Relaxed structures: VSe

In VSe, every Se atom was replaced by S or Te. Each began in the structure of VSe, and the atoms and the lattice relaxed within its symmetry.

VS (P63/mmc), unstable to distortion according to a learned potential, relaxed in PBEsol (GPAW):
{"group": "P6_3/mmc", "cell": {"a": 3.128, "c": 6.081}, "sites": [["S", "2c", "1/3", "2/3", 0.25], ["V", "2a", 0, 0, 0]]}

VS (Cmcm), held on the lattice of VSe, spin-polarized, relaxed in PBEsol (GPAW):
{"group": "Cmcm", "cell": {"a": 3.785, "b": 5.972, "c": 5.942}, "sites": [["S", "4c", 0, 0.3436, 0.75], ["V", "4a", 0, 0, 0]]}
